Crystal record: NbW4 (R-3m)

The starting structure is that of W (Im-3m), with 1/5 of the W replaced by Nb in one ordered arrangement.

Structure relaxed by PBE in the program VASP. Relaxed separately: the machine-learned potential MACE-MPA-0.

Computing times, on virtual CPUs of a shared server
Method | k-points | One run
PBE (VASP) | 10×10×10 | 3.1 min on 1 CPU
MACE-MPA-0 | n/a | under 1 s on 1 CPU
One run is the wall time to compute the 5-atom cell from scratch, at fixed geometry with those k-points, plus any analysis of its bands, orbitals and charges, which differs between methods.

The density of states is a broadened average over interpolated bands, and can be 20% or more from the value at the Fermi level itself.

The crystal is trigonal (R-3m). Its primitive cell in fractional coordinates:
a, b, c = 5.315, 5.315, 5.315 Å; α, β, γ = 50.46°, 50.46°, 50.46°
Nb 0 0 0
W 0.2011 0.2011 0.2011
W 0.4008 0.4008 0.4008
W 0.5992 0.5992 0.5992
W 0.7989 0.7989 0.7989

Property | Method and value
Formation energy (eV/atom) | PBE gives −0.057, MACE-MPA-0 gives −0.050
Volume per atom (Å³) | PBE gives 16.46, MACE-MPA-0 gives 16.43
Bulk modulus (GPa) | MACE-MPA-0 gives 343
Density of states at E_F (states/eV per atom) | PBE gives 0.41

It has no band gap in PBE, and the states at the Fermi level are mainly W d.

At 0 K, MACE-MPA-0 finds no imaginary vibration in a supercell of 40 atoms.